Relaxed structures: NbWS3Te

In NbWS3Te, one S atom in 12 (site 1 of 3) was replaced by P, As or Se. All runs used one cell of 24 atoms, in which the atoms and the lattice relaxed.

P substituting for S (site 1 of 3) in NbWS3Te (P3m1), 1 in 12, relaxed in PBE+D3(BJ) (GPAW):
{"group": "P3m1", "cell": {"a": 6.513, "c": 12.647}, "sites": [["Nb", "1c", "2/3", "1/3", 0.7261], ["Nb", "3d", 0.1673, 0.3345, 0.7255], ["P", "1a", 0, 0, 0.6057], ["S", "1c", "2/3", "1/3", 0.1372], ["S", "1c", "2/3", "1/3", 0.3807], ["S", "3d", 0.1662, 0.3324, 0.3807], ["S", "3d", 0.1668, 0.3336, 0.137], ["S", "3d", 0.5014, 0.0027, 0.6047], ["Te", "1a", 0, 0, 0.8898], ["Te", "3d", 0.0007, 0.5004, 0.8937], ["W", "1a", 0, 0, 0.2585], ["W", "3d", 0, 0.5, 0.259]]}

As substituting for S (site 1 of 3) in NbWS3Te (P3m1), 1 in 12, relaxed in PBE+D3(BJ) (GPAW):
{"group": "P3m1", "cell": {"a": 6.463, "c": 12.782}, "sites": [["As", "1a", 0, 0, 0.5902], ["Nb", "1c", "2/3", "1/3", 0.7263], ["Nb", "3d", 0.1669, 0.3338, 0.7278], ["S", "1c", "2/3", "1/3", 0.1373], ["S", "1c", "2/3", "1/3", 0.3797], ["S", "3d", 0.1662, 0.3325, 0.3794], ["S", "3d", 0.1668, 0.3337, 0.1369], ["S", "3d", 0.5005, 0.001, 0.6056], ["Te", "1a", 0, 0, 0.8944], ["Te", "3d", 0.0001, 0.5, 0.8968], ["W", "1a", 0, 0, 0.2578], ["W", "3d", 0.5, 0, 0.2584]]}

Se substituting for S (site 1 of 3) in NbWS3Te (P3m1), 1 in 12, relaxed in PBE+D3(BJ) (GPAW):
{"group": "P3m1", "cell": {"a": 6.513, "c": 12.715}, "sites": [["Nb", "1c", "2/3", "1/3", 0.7295], ["Nb", "3d", 0.1722, 0.3445, 0.7285], ["S", "1c", "2/3", "1/3", 0.1363], ["S", "1c", "2/3", "1/3", 0.3787], ["S", "3d", 0.1665, 0.333, 0.1362], ["S", "3d", 0.1669, 0.3339, 0.3785], ["S", "3d", 0.5021, 0.0042, 0.6074], ["Se", "1a", 0, 0, 0.596], ["Te", "1a", 0, 0, 0.8904], ["Te", "3d", 0.002, 0.501, 0.8958], ["W", "1a", 0, 0, 0.2576], ["W", "3d", 0, 0.5, 0.2574]]}
